Relaxed structures: Ba6Mg2In

Films of Ba6Mg2In with (100) faces were cut to different thicknesses. Each has the bulk's composition, and bare surfaces. Indices refer to the conventional cell of the ordered crystal (Fmmm). On the tetragonal axes of the simpler crystal in which Mg and In aren't told apart, (100) is of the type {110}. The in-plane lattice was held at the bulk's, and all atoms relaxed.

The (100) surface of Ba6Mg2In (Fmmm), 6.1 Å film, relaxed in r2SCAN:
18
Lattice="12.1044 0.1422 0 -2.2651 11.8915 0 0 0 16.0285" pbc="T T F"
Ba 1.359 1.662 6.428
Ba 5.856 2.486 6.435
Ba 8.566 5.801 6.435
Ba 1.273 6.233 6.435
Ba 3.984 9.548 6.435
Ba 8.48 10.372 6.428
Mg 9.664 2.138 6.707
Mg 0.175 9.896 6.707
In 4.92 6.017 6.888
In 0 0 9.14
Mg 7.36 4.021 9.321
Mg 2.479 8.012 9.321
Ba 8.458 0.358 9.593
Ba 11.168 3.673 9.593
Ba 3.561 4.355 9.6
Ba 6.279 7.679 9.6
Ba -1.329 8.36 9.593
Ba 1.382 11.675 9.593

The (100) surface of Ba6Mg2In (Fmmm), 6.1 Å film, relaxed in PBEsol:
18
Lattice="11.7377 0 0 -2.3315 11.5038 0 0 0 16.0285" pbc="T T F"
Ba 1.325 1.62 6.466
Ba 5.633 2.299 6.452
Ba 8.272 5.526 6.452
Ba 1.134 5.978 6.452
Ba 3.773 9.205 6.452
Ba 8.081 9.884 6.466
Mg 9.355 1.948 6.747
Mg 0.051 9.556 6.747
In 4.703 5.752 6.888
In 0 0 9.141
Mg 7.086 3.804 9.281
Mg 2.32 7.7 9.281
Ba 8.169 0.226 9.576
Ba 10.807 3.453 9.576
Ba 3.378 4.132 9.562
Ba 6.028 7.372 9.562
Ba -1.401 8.051 9.576
Ba 1.237 11.278 9.576

The (100) surface of Ba6Mg2In (Fmmm), 9.1 Å film, relaxed in r2SCAN:
27
Lattice="12.1044 0.1422 0 -2.2651 11.8915 0 0 0 19.057" pbc="T T F"
Ba 5.855 2.558 6.435
Ba 8.496 5.787 6.435
Ba 1.343 6.247 6.435
Ba 3.984 9.476 6.435
Mg 9.646 2.152 6.509
Mg 0.193 9.881 6.509
Ba 1.286 1.572 6.58
Ba 8.554 10.461 6.58
In 4.92 6.017 6.763
In 0 0 9.529
Ba 8.379 0.529 9.529
Ba 10.986 3.717 9.529
Mg 7.266 4.098 9.529
Ba 3.535 4.324 9.529
Ba 6.304 7.71 9.529
Mg 2.573 7.935 9.529
Ba -1.146 8.317 9.529
Ba 1.46 11.505 9.529
In 4.92 6.017 12.294
Ba 1.286 1.572 12.477
Mg 9.646 2.152 12.548
Mg 0.193 9.881 12.548
Ba 8.554 10.461 12.477
Ba 5.855 2.558 12.622
Ba 8.496 5.787 12.622
Ba 1.343 6.247 12.622
Ba 3.984 9.476 12.622

The (100) surface of Ba6Mg2In (Fmmm), 9.1 Å film, relaxed in PBEsol:
27
Lattice="11.7377 0 0 -2.3315 11.5038 0 0 0 19.057" pbc="T T F"
Mg 9.328 1.971 6.536
Ba 5.596 2.371 6.51
Ba 8.194 5.549 6.51
Ba 1.212 5.955 6.51
Ba 3.811 9.133 6.51
Mg 0.079 9.533 6.536
Ba 1.24 1.516 6.607
Ba 8.166 9.988 6.607
In 4.703 5.752 6.994
In 0 0 9.529
Ba 8.092 0.452 9.529
Ba 10.57 3.483 9.529
Ba 3.213 3.93 9.529
Mg 6.849 3.997 9.529
Mg 2.557 7.507 9.529
Ba 6.193 7.574 9.529
Ba -1.164 8.021 9.529
Ba 1.314 11.052 9.529
In 4.703 5.752 12.063
Ba 1.24 1.516 12.45
Ba 8.166 9.988 12.45
Mg 9.328 1.971 12.521
Ba 5.596 2.371 12.547
Ba 8.194 5.549 12.547
Ba 1.212 5.955 12.547
Ba 3.811 9.133 12.547
Mg 0.079 9.533 12.521
